Relaxed structures: TlInTe2

In TlInTe2, every Te atom was replaced by S or Se. Each began in the structure of TlInTe2, and the atoms and the lattice relaxed within its symmetry.

TlInTe2 (I4/mcm), relaxed in LDA (SIESTA):
{"group": "I4/mcm", "cell": {"a": 8.335, "c": 7.096}, "sites": [["In", "4b", 0, 0.5, 0.25], ["Te", "8h", 0.1863, 0.3137, 0], ["Tl", "4a", 0, 0, 0.25]]}

TlInSe2 (I4/mcm), relaxed in LDA (SIESTA):
{"group": "I4/mcm", "cell": {"a": 7.906, "c": 6.787}, "sites": [["In", "4b", 0, 0.5, 0.25], ["Se", "8h", 0.1789, 0.3211, 0], ["Tl", "4a", 0, 0, 0.25]]}

TlInSe2 (I4/mcm), held on the lattice of TlInTe2, relaxed in r2SCAN (VASP):
{"group": "I4/mcm", "cell": {"a": 8.658, "c": 7.281}, "sites": [["In", "4b", 0, 0.5, 0.25], ["Se", "8h", 0.1587, 0.3413, 0], ["Tl", "4a", 0, 0, 0.25]]}

TlInSe2 (I4/mcm), held on the lattice of TlInTe2, relaxed in PBEsol (VASP):
{"group": "I4/mcm", "cell": {"a": 8.404, "c": 7.134}, "sites": [["In", "4b", 0, 0.5, 0.25], ["Se", "8h", 0.165, 0.335, 0], ["Tl", "4a", 0, 0, 0.25]]}
